Relaxed structures: Tl2SnTe5

In Tl2SnTe5, one Te atom in 20 (4-fold site) was replaced by Sb or Bi. All runs used one cell of 32 atoms, in which the atoms and the lattice relaxed.

Tl2SnTe5 (Fmmm), relaxed in r2SCAN:
{"group": "Fmmm", "cell": {"a": 12.007, "b": 12.108, "c": 15.288}, "sites": [["Sn", "8i", 0, 0, 0.2488], ["Te", "4a", 0, 0, 0], ["Te", "4b", 0, 0, 0.5], ["Te", "16m", 0, 0.1815, 0.1353], ["Te", "16n", 0.1824, 0, 0.3622], ["Tl", "8e", 0.25, 0.25, 0], ["Tl", "8f", 0.25, 0.25, 0.25]]}

Tl2SnTe5 (Fmmm), relaxed in PBEsol:
{"group": "Fmmm", "cell": {"a": 11.575, "b": 11.695, "c": 15.025}, "sites": [["Sn", "8i", 0, 0, 0.2484], ["Te", "4a", 0, 0, 0], ["Te", "4b", 0, 0, 0.5], ["Te", "16m", 0, 0.19, 0.1333], ["Te", "16n", 0.1905, 0, 0.364], ["Tl", "8e", 0.25, 0.25, 0], ["Tl", "8f", 0.25, 0.25, 0.25]]}

Sb substituting for Te (4-fold site) in Tl2SnTe5 (Fmmm), 1 in 20, spin-polarized, relaxed in r2SCAN:
{"group": "Cmm2", "cell": {"a": 12.027, "b": 15.274, "c": 12.104}, "sites": [["Sb", "2a", 0, 0, 0.2982], ["Sn", "4e", 0, 0.2479, 0.2448], ["Sn", "4e", 0, 0.2484, 0.7444], ["Te", "2a", 0, 0, 0.7476], ["Te", "2b", 0, 0.5, 0.2472], ["Te", "2b", 0, 0.5, 0.752], ["Te", "4e", 0, 0.1342, 0.5631], ["Te", "4e", 0, 0.1353, 0.9273], ["Te", "4e", 0, 0.3632, 0.0648], ["Te", "4e", 0, 0.3635, 0.4257], ["Te", "8f", 0.1803, 0.1314, 0.2473], ["Te", "8f", 0.1824, 0.3617, 0.7495], ["Tl", "4c", 0.25, 0.25, 0.4907], ["Tl", "4c", 0.25, 0.25, 0.9967], ["Tl", "4d", 0.2437, 0.5, 0.0095], ["Tl", "4d", 0.2438, 0.5, 0.5169]]}

Sb substituting for Te (4-fold site) in Tl2SnTe5 (Fmmm), 1 in 20, spin-polarized, relaxed in PBEsol:
{"group": "Cmm2", "cell": {"a": 11.546, "b": 15.031, "c": 11.699}, "sites": [["Sb", "2a", 0, 0, 0.3095], ["Sn", "4e", 0, 0.2473, 0.7449], ["Sn", "4e", 0, 0.2475, 0.2449], ["Te", "2a", 0, 0, 0.7507], ["Te", "2b", 0, 0.5, 0.2489], ["Te", "2b", 0, 0.5, 0.7519], ["Te", "4e", 0, 0.1286, 0.5566], ["Te", "4e", 0, 0.1352, 0.939], ["Te", "4e", 0, 0.3639, 0.4354], ["Te", "4e", 0, 0.3679, 0.0591], ["Te", "8f", 0.1879, 0.1271, 0.2455], ["Te", "8f", 0.1913, 0.3623, 0.7501], ["Tl", "4c", 0.25, 0.25, 0.4922], ["Tl", "4c", 0.25, 0.25, 0.9996], ["Tl", "4d", 0.2377, 0.5, 0.51], ["Tl", "4d", 0.2477, 0.5, 0.9964]]}

Bi substituting for Te (4-fold site) in Tl2SnTe5 (Fmmm), 1 in 20, relaxed in r2SCAN:
32
Lattice="4.2491 4.2482 -7.6662 4.2491 4.2482 7.6662 8.5631 -8.5614 0" pbc="T T T"
Te 11.217 -1.531 -5.619
Te 5.807 1.546 -5.542
Sn 8.481 -4.237 -3.805
Tl 12.721 -4.228 -3.823
Sn 4.21 0.038 -3.793
Tl 8.489 0.001 -3.822
Te 14.293 -1.555 -2.101
Te 5.787 -1.546 -2.077
Te 11.201 1.534 -2.052
Te 6.948 2.691 -2.103
Te 10.019 -2.724 -2.023
Te 2.659 1.586 -2
Bi 9.094 -4.852 0.011
Te 4.234 0.008 0.011
Tl 8.491 -0.008 0.011
Te 12.753 -0.018 0.011
Te 8.516 4.231 0.011
Tl 12.753 4.196 0.011
Tl 4.565 4.254 0.011
Tl 8.471 8.162 0.011
Te 10.019 -2.724 2.045
Te 2.659 1.586 2.021
Te 14.293 -1.555 2.122
Te 5.787 -1.546 2.098
Te 11.201 1.534 2.074
Te 6.948 2.691 2.125
Sn 8.481 -4.237 3.827
Tl 12.721 -4.228 3.845
Sn 4.21 0.038 3.815
Tl 8.489 0.001 3.844
Te 11.217 -1.531 5.641
Te 5.807 1.546 5.564

Bi substituting for Te (4-fold site) in Tl2SnTe5 (Fmmm), 1 in 20, relaxed in PBEsol:
32
Lattice="4.082 4.0825 -7.5463 4.082 4.0825 7.5463 8.2964 -8.2975 0" pbc="T T T"
Te 10.743 -1.591 -5.559
Te 5.668 1.536 -5.465
Tl 12.304 -4.142 -3.764
Tl 8.201 -0.049 -3.762
Sn 8.195 -4.117 -3.742
Sn 4.071 0.01 -3.729
Te 6.625 2.493 -2.065
Te 9.75 -2.586 -1.964
Te 5.661 -1.595 -2.026
Te 13.856 -1.616 -2.044
Te 10.738 1.494 -1.981
Te 2.509 1.57 -1.942
Bi 8.795 -4.721 0.011
Te 12.308 -0.081 0.011
Te 4.096 -0.034 0.011
Tl 8.193 -0.031 0.011
Te 8.197 4.044 0.011
Tl 12.259 4.026 0.011
Tl 4.322 4.105 0.011
Tl 8.133 7.921 0.011
Te 9.75 -2.586 1.986
Te 5.661 -1.595 2.047
Te 10.738 1.494 2.003
Te 2.509 1.57 1.963
Te 13.856 -1.616 2.066
Te 6.625 2.493 2.086
Sn 8.195 -4.117 3.763
Tl 12.304 -4.142 3.785
Sn 4.071 0.01 3.751
Tl 8.201 -0.049 3.783
Te 5.668 1.536 5.486
Te 10.743 -1.591 5.58
